Relaxed structures: ScIr2

The amount of Pt in ScIr2 was varied, by putting it in place of one Ir atom in cells of 24 and 6 atoms. In each cell the atoms and the lattice relaxed.

Pt substituting for Ir in ScIr2 (Fd-3m), 6.25% Pt, relaxed in PBE (Quantum ESPRESSO):
{"group": "R-3m", "cell": {"a": 10.479, "c": 12.832}, "sites": [["Ir", "9d", 0, 0.5, 0.5], ["Ir", "18f", 0, 0.2499, 0], ["Ir", "18h", 0.0831, 0.1662, 0.6692], ["Pt", "3b", 0, 0, 0.5], ["Sc", "6c", 0, 0, 0.1241], ["Sc", "18h", 0.0011, 0.5005, 0.8753]]}

Pt substituting for Ir in ScIr2 (Fd-3m), 25% Pt, relaxed in PBE (Quantum ESPRESSO):
{"group": "R-3m", "cell": {"a": 5.255, "c": 12.851}, "sites": [["Ir", "9d", 0, 0.5, 0.5], ["Pt", "3a", 0, 0, 0], ["Sc", "6c", 0, 0, 0.3766]]}
